Relaxed structures: ZnAl2

In ZnAl2, one Al atom in 16 (next to 12 Al) was replaced by Si, Cd or In. All runs used one cell of 24 atoms, in which the atoms and the lattice relaxed.

Si substituting for Al (next to 12 Al) in ZnAl2 (P-3m1), 1 in 16, relaxed in PBEsol (VASP):
{"group": "P3m1", "cell": {"a": 5.677, "c": 13.303}, "sites": [["Al", "1b", "1/3", "2/3", 0.2568], ["Al", "1b", "1/3", "2/3", 0.7443], ["Al", "1c", "2/3", "1/3", 0.9152], ["Al", "3d", 0.0001, 0.5, 0.0863], ["Al", "3d", 0.1656, 0.3311, 0.9158], ["Al", "3d", 0.3322, 0.1661, 0.2557], ["Al", "3d", 0.3325, 0.1663, 0.7428], ["Si", "1a", 0, 0, 0.0874], ["Zn", "1a", 0, 0, 0.5783], ["Zn", "1c", "2/3", "1/3", 0.4193], ["Zn", "3d", 0.1666, 0.3331, 0.4204], ["Zn", "3d", 0.5002, 0.0003, 0.5785]]}

Cd substituting for Al (next to 12 Al) in ZnAl2 (P-3m1), 1 in 16, relaxed in PBEsol (VASP):
{"group": "P3m1", "cell": {"a": 5.694, "c": 13.547}, "sites": [["Al", "1b", "1/3", "2/3", 0.259], ["Al", "1b", "1/3", "2/3", 0.7381], ["Al", "1c", "2/3", "1/3", 0.9124], ["Al", "3d", 0.1691, 0.3382, 0.9094], ["Al", "3d", 0.3334, 0.1667, 0.7404], ["Al", "3d", 0.3389, 0.1694, 0.2626], ["Al", "3d", 0.5002, 0.0004, 0.0872], ["Cd", "1a", 0, 0, 0.0869], ["Zn", "1a", 0, 0, 0.5775], ["Zn", "1c", "2/3", "1/3", 0.4247], ["Zn", "3d", 0.1674, 0.3348, 0.4227], ["Zn", "3d", 0.5, 0, 0.5782]]}

In substituting for Al (next to 12 Al) in ZnAl2 (P-3m1), 1 in 16, relaxed in PBEsol (VASP):
{"group": "P3m1", "cell": {"a": 5.733, "c": 13.474}, "sites": [["Al", "1b", "1/3", "2/3", 0.2583], ["Al", "1b", "1/3", "2/3", 0.7379], ["Al", "1c", "2/3", "1/3", 0.9123], ["Al", "3d", 0.1698, 0.3397, 0.9074], ["Al", "3d", 0.3337, 0.1668, 0.7404], ["Al", "3d", 0.34, 0.17, 0.2642], ["Al", "3d", 0.5001, 0.0003, 0.0861], ["In", "1a", 0, 0, 0.0862], ["Zn", "1a", 0, 0, 0.5784], ["Zn", "1c", "2/3", "1/3", 0.4259], ["Zn", "3d", 0.1679, 0.3357, 0.4234], ["Zn", "3d", 0.5002, 0.0004, 0.5788]]}
